Relaxed structures: Ga3Bi3Te4Se2

In Ga3Bi3Te4Se2, every Bi atom was replaced by P, As or Sb. Each began in the structure of Ga3Bi3Te4Se2, and the atoms and the lattice relaxed within its symmetry.

Ga3Bi3Te4Se2 (P-1), relaxed in PBEsol (our DFT code):
{"group": "P-1", "cell": {"a": 7.414, "b": 7.455, "c": 7.47, "alpha": 60.12, "beta": 80.3, "gamma": 70.29}, "sites": [["Bi", "1a", 0, 0, 0], ["Bi", "2i", 0.0014, 0.3218, 0.3382], ["Ga", "1e", 0.5, 0.5, 0], ["Ga", "2i", 0.4985, 0.8533, 0.3498], ["Se", "2i", 0.2525, 0.913, 0.6747], ["Te", "2i", 0.2657, 0.5758, 0.3345], ["Te", "2i", 0.2658, 0.2512, 0.9889]]}

Ga3Bi3Te4Se2 (P-1), relaxed in N12 (VASP):
{"group": "P-1", "cell": {"a": 7.498, "b": 7.521, "c": 7.53, "alpha": 60.11, "beta": 80.32, "gamma": 70.39}, "sites": [["Bi", "1a", 0, 0, 0], ["Bi", "2i", 0.0002, 0.3241, 0.3379], ["Ga", "1e", 0.5, 0.5, 0], ["Ga", "2i", 0.4962, 0.1448, 0.6516], ["Se", "2i", 0.2427, 0.9174, 0.6745], ["Te", "2i", 0.26, 0.5765, 0.3344], ["Te", "2i", 0.2601, 0.2534, 0.9892]]}

Ga3Bi3Te4Se2 (P-1), relaxed in HSE06 (our DFT code):
{"group": "P-1", "cell": {"a": 7.554, "b": 7.572, "c": 7.592, "alpha": 80.47, "beta": 70.53, "gamma": 60.24}, "sites": [["Bi", "1a", 0, 0, 0], ["Bi", "2i", 0.3221, 0.3388, 0.9977], ["Ga", "1f", 0.5, 0, 0.5], ["Ga", "2i", 0.1495, 0.6529, 0.4993], ["Se", "2i", 0.0822, 0.3249, 0.7639], ["Te", "2i", 0.2552, 0.9888, 0.2553], ["Te", "2i", 0.4207, 0.6656, 0.7444]]}

Ga3Bi3Te4Se2 (P-1), relaxed in LDA (CP2K):
{"group": "P-1", "cell": {"a": 7.372, "b": 7.407, "c": 7.412, "alpha": 60.1, "beta": 80.43, "gamma": 70.34}, "sites": [["Bi", "1a", 0, 0, 0], ["Bi", "2i", 0.0011, 0.6604, 0.6622], ["Ga", "1e", 0.5, 0.5, 0], ["Ga", "2i", 0.4988, 0.2057, 0.6486], ["Se", "2i", 0.2574, 0.586, 0.3259], ["Te", "2i", 0.2674, 0.9088, 0.6657], ["Te", "2i", 0.2677, 0.24, 0.0099]]}

Ga3P3Te4Se2 (P-1), unstable to distortion according to a learned potential, relaxed in HSE06 (our DFT code):
{"group": "P-1", "cell": {"a": 6.994, "b": 7.002, "c": 7.049, "alpha": 80.83, "beta": 60.26, "gamma": 69.79}, "sites": [["Ga", "1e", 0.5, 0.5, 0], ["Ga", "2i", 0.2198, 0.5063, 0.6417], ["P", "1a", 0, 0, 0], ["P", "2i", 0.3207, 0.9944, 0.3139], ["Se", "2i", 0.3975, 0.7574, 0.6933], ["Te", "2i", 0.0843, 0.7669, 0.3324], ["Te", "2i", 0.248, 0.2352, 0.0076]]}

Ga3P3Te4Se2 (P-1), unstable to distortion according to a learned potential, relaxed in LDA (CP2K):
{"group": "P-1", "cell": {"a": 6.844, "b": 6.876, "c": 6.922, "alpha": 80.64, "beta": 70.5, "gamma": 60.33}, "sites": [["Ga", "1f", 0.5, 0, 0.5], ["Ga", "2i", 0.2065, 0.6465, 0.4985], ["P", "1a", 0, 0, 0], ["P", "2i", 0.3352, 0.3312, 0.9991], ["Se", "2i", 0.4072, 0.6754, 0.7616], ["Te", "2i", 0.0809, 0.3338, 0.7592], ["Te", "2i", 0.2479, 0.0088, 0.242]]}

Ga3As3Te4Se2 (P-1), unstable to distortion according to a learned potential, relaxed in r2SCAN (our DFT code):
{"group": "P-1", "cell": {"a": 7.126, "b": 7.137, "c": 7.155, "alpha": 60.56, "beta": 70.15, "gamma": 80.78}, "sites": [["As", "1a", 0, 0, 0], ["As", "2i", 0.0051, 0.6748, 0.6713], ["Ga", "1f", 0.5, 0, 0.5], ["Ga", "2i", 0.4976, 0.3569, 0.784], ["Se", "2i", 0.2535, 0.3267, 0.5872], ["Te", "2i", 0.2446, 0.669, 0.9124], ["Te", "2i", 0.2466, 0.0097, 0.2442]]}

Ga3As3Te4Se2 (P-1), unstable to distortion according to a learned potential, relaxed in HSE06 (our DFT code):
{"group": "P-1", "cell": {"a": 7.11, "b": 7.149, "c": 7.156, "alpha": 80.3, "beta": 60.4, "gamma": 70.39}, "sites": [["As", "1a", 0, 0, 0], ["As", "2i", 0.3414, 0.992, 0.328], ["Ga", "1e", 0.5, 0.5, 0], ["Ga", "2i", 0.1442, 0.4992, 0.6438], ["Se", "2i", 0.0889, 0.764, 0.3143], ["Te", "2i", 0.2588, 0.2412, 0.9884], ["Te", "2i", 0.4178, 0.7603, 0.6648]]}

Ga3As3Te4Se2 (P-1), unstable to distortion according to a learned potential, relaxed in LDA (CP2K):
{"group": "P-1", "cell": {"a": 7.002, "b": 7.023, "c": 7.031, "alpha": 80.5, "beta": 70.42, "gamma": 60.25}, "sites": [["As", "1a", 0, 0, 0], ["As", "2i", 0.3377, 0.3341, 0.9994], ["Ga", "1f", 0.5, 0, 0.5], ["Ga", "2i", 0.2055, 0.6476, 0.4977], ["Se", "2i", 0.4103, 0.6744, 0.7555], ["Te", "2i", 0.0842, 0.334, 0.7517], ["Te", "2i", 0.2456, 0.0092, 0.2492]]}

Ga3Sb3Te4Se2 (P-1), relaxed in N12 (VASP):
{"group": "P-1", "cell": {"a": 7.344, "b": 7.369, "c": 7.389, "alpha": 80.4, "beta": 70.41, "gamma": 60.22}, "sites": [["Ga", "1f", 0.5, 0, 0.5], ["Ga", "2i", 0.145, 0.6494, 0.4975], ["Sb", "1a", 0, 0, 0], ["Sb", "2i", 0.3264, 0.3364, 0.9977], ["Se", "2i", 0.0847, 0.3221, 0.7604], ["Te", "2i", 0.2554, 0.9875, 0.2551], ["Te", "2i", 0.4217, 0.6653, 0.7451]]}

Ga3Sb3Te4Se2 (P-1), relaxed in r2SCAN (our DFT code):
{"group": "P-1", "cell": {"a": 7.417, "b": 7.441, "c": 7.448, "alpha": 80.34, "beta": 60.16, "gamma": 70.4}, "sites": [["Ga", "1e", 0.5, 0.5, 0], ["Ga", "2i", 0.1465, 0.4965, 0.6512], ["Sb", "1a", 0, 0, 0], ["Sb", "2i", 0.3269, 0.996, 0.3366], ["Se", "2i", 0.0849, 0.7557, 0.3226], ["Te", "2i", 0.2544, 0.2569, 0.9893], ["Te", "2i", 0.4232, 0.7434, 0.6658]]}

Ga3Sb3Te4Se2 (P-1), relaxed in HSE06 (our DFT code):
{"group": "P-1", "cell": {"a": 7.389, "b": 7.427, "c": 7.523, "alpha": 80.8, "beta": 70.28, "gamma": 60.83}, "sites": [["Ga", "1f", 0.5, 0, 0.5], ["Ga", "2i", 0.1555, 0.6488, 0.504], ["Sb", "1a", 0, 0, 0], ["Sb", "2i", 0.3252, 0.3356, 0.9841], ["Se", "2i", 0.0923, 0.3167, 0.7688], ["Te", "2i", 0.2571, 0.9851, 0.2517], ["Te", "2i", 0.4167, 0.6651, 0.7466]]}

Ga3Sb3Te4Se2 (P-1), relaxed in LDA (CP2K):
{"group": "P-1", "cell": {"a": 7.286, "b": 7.286, "c": 7.3, "alpha": 60.14, "beta": 80.42, "gamma": 70.36}, "sites": [["Ga", "1e", 0.5, 0.5, 0], ["Ga", "2i", 0.4986, 0.2044, 0.6492], ["Sb", "1a", 0, 0, 0], ["Sb", "2i", 0.0004, 0.6606, 0.6624], ["Se", "2i", 0.2541, 0.5873, 0.325], ["Te", "2i", 0.2629, 0.9105, 0.6657], ["Te", "2i", 0.2633, 0.2412, 0.0101]]}

Ga3Sb3Te4Se2 (P-1), held on the lattice of Ga3Bi3Te4Se2, relaxed in PBEsol (our DFT code):
{"group": "P-1", "cell": {"a": 7.417, "b": 7.457, "c": 7.468, "alpha": 60.06, "beta": 80.3, "gamma": 70.37}, "sites": [["Ga", "1e", 0.5, 0.5, 0], ["Ga", "2i", 0.4993, 0.1471, 0.6505], ["Sb", "1a", 0, 0, 0], ["Sb", "2i", 0.0021, 0.6758, 0.6624], ["Se", "2i", 0.2414, 0.9163, 0.6759], ["Te", "2i", 0.256, 0.2546, 0.9891], ["Te", "2i", 0.256, 0.5784, 0.3342]]}

Ga3Sb3Te4Se2 (P-1), held on the lattice of Ga3Bi3Te4Se2, relaxed in r2SCAN (our DFT code):
{"group": "P-1", "cell": {"a": 7.557, "b": 7.572, "c": 7.59, "alpha": 60.13, "beta": 80.36, "gamma": 70.42}, "sites": [["Ga", "1e", 0.5, 0.5, 0], ["Ga", "2i", 0.481, 0.1394, 0.6606], ["Sb", "1a", 0, 0, 0], ["Sb", "2i", 0.0026, 0.6713, 0.6617], ["Se", "2i", 0.2358, 0.9214, 0.6794], ["Te", "2i", 0.2494, 0.5754, 0.3345], ["Te", "2i", 0.2509, 0.2574, 0.9893]]}

Ga3Sb3Te4Se2 (P-1), held on the lattice of Ga3Bi3Te4Se2, relaxed in HSE06 (our DFT code):
{"group": "P-1", "cell": {"a": 7.551, "b": 7.569, "c": 7.601, "alpha": 80.52, "beta": 70.54, "gamma": 60.28}, "sites": [["Ga", "1f", 0.5, 0, 0.5], ["Ga", "2i", 0.1647, 0.6482, 0.5058], ["Sb", "1a", 0, 0, 0], ["Sb", "2i", 0.3255, 0.3333, 0.9762], ["Se", "2i", 0.0968, 0.3128, 0.7757], ["Te", "2i", 0.2604, 0.9822, 0.2472], ["Te", "2i", 0.41, 0.6643, 0.7496]]}

Ga3Sb3Te4Se2 (P-1), held on the lattice of Ga3Bi3Te4Se2, relaxed in LDA (CP2K):
{"group": "P-1", "cell": {"a": 7.376, "b": 7.405, "c": 7.407, "alpha": 60.1, "beta": 80.46, "gamma": 70.43}, "sites": [["Ga", "1e", 0.5, 0.5, 0], ["Ga", "2i", 0.4993, 0.7946, 0.3511], ["Sb", "1a", 0, 0, 0], ["Sb", "2i", 0.001, 0.3383, 0.3374], ["Se", "2i", 0.2476, 0.59, 0.3255], ["Te", "2i", 0.2589, 0.9108, 0.6661], ["Te", "2i", 0.2592, 0.2433, 0.0096]]}
